Relaxed structures: RuCoSi4

Hydrostatic pressure was applied to RuCoSi4. The atoms and the lattice relaxed at each pressure.

RuCoSi4 (R-3m), unstable to distortion according to a learned potential, relaxed in r2SCAN (VASP):
{"group": "R-3m", "cell": {"a": 3.716, "c": 20.561}, "sites": [["Co", "3a", 0, 0, 0], ["Ru", "3b", 0, 0, 0.5], ["Si", "6c", 0, 0, 0.1093], ["Si", "6c", 0, 0, 0.3757]]}

RuCoSi4 (R-3m), at 1.5 GPa, relaxed in r2SCAN (VASP):
{"group": "R-3m", "cell": {"a": 3.706, "c": 20.51}, "sites": [["Co", "3a", 0, 0, 0], ["Ru", "3b", 0, 0, 0.5], ["Si", "6c", 0, 0, 0.1094], ["Si", "6c", 0, 0, 0.3756]]}

RuCoSi4 (R-3m), at 3 GPa, relaxed in r2SCAN (VASP):
{"group": "R-3m", "cell": {"a": 3.697, "c": 20.465}, "sites": [["Co", "3a", 0, 0, 0], ["Ru", "3b", 0, 0, 0.5], ["Si", "6c", 0, 0, 0.1094], ["Si", "6c", 0, 0, 0.3756]]}
